Computed properties of PdNi6Cu2In3 (P3m1)

The starting structure is that of Ni2In (P6_3/mmc), with 1/4 of the Ni replaced by Cu and 1/4 of the In replaced by Pd in one ordered arrangement.

How was it computed?
The geometry is from PBEsol (VASP, 500 eV cutoff) under symmetry constraints. Single-point runs followed with r2SCAN (VASP). Values from the machine-learned potential PET-OMat-S follow a separate relaxation.

Computing times, on virtual CPUs of a shared Intel Xeon server
Method | k-points | One run
PBEsol (VASP) | 9×9×3 | 2.1 min on 4 CPUs
r2SCAN (VASP) | 9×9×3 | 12 min on 2 CPUs
MS1 (VASP) | 9×9×3 | 14 min on 2 CPUs
PET-OMat-S | n/a | under 1 s on 1 CPU
One run is the wall time to compute the 12-atom cell from scratch, at fixed geometry with those k-points, plus any analysis of its bands, orbitals and charges, which differs between methods.

A machine-learned potential finds that this structure, once disturbed, distorts and gains at least 28 meV per atom. The properties listed below are for a state with no moment on Ni. The density of states is a broadened average over interpolated bands, and can be 20% or more from the value at the Fermi level itself.

Where are the atoms?
data_PdNi6Cu2In3
_symmetry_space_group_name_H-M 'P3m1'
_symmetry_Int_Tables_number 156
_cell_length_a 4.173
_cell_length_b 4.173
_cell_length_c 10.494
_cell_angle_alpha 90
_cell_angle_beta 90
_cell_angle_gamma 120
loop_
_atom_site_label
_atom_site_fract_x
_atom_site_fract_y
_atom_site_fract_z
Ni1 0.3333 0.6667 0.2407
Ni2 0.3333 0.6667 0.0084
Ni3 0 0 0.3257
Ni4 0.6667 0.3333 0.167
Ni5 0.3333 0.6667 0.7521
Ni6 0.3333 0.6667 0.4925
Cu1 0 0 0.8333
Cu2 0.6667 0.3333 0.6786
Pd1 0 0 0.0876
In1 0.6667 0.3333 0.4011
In2 0 0 0.5885
In3 0.6667 0.3333 0.9244

What is known of its stability?
At 0 K, PET-OMat-S finds almost no stiffness against one strain.

What does the calculation predict?
Property | PBEsol | PET-OMat-S | r2SCAN
Formation energy (eV/atom) | −0.023 | 0.002 | n/a
Volume per atom (Å³) | 13.18 | 13.75 | n/a
Density of states within 0.4 eV of E_F (states/eV per atom) | 0.85 | n/a | 0.77

It has no band gap in PBEsol, and the states at the Fermi level are mainly Ni d.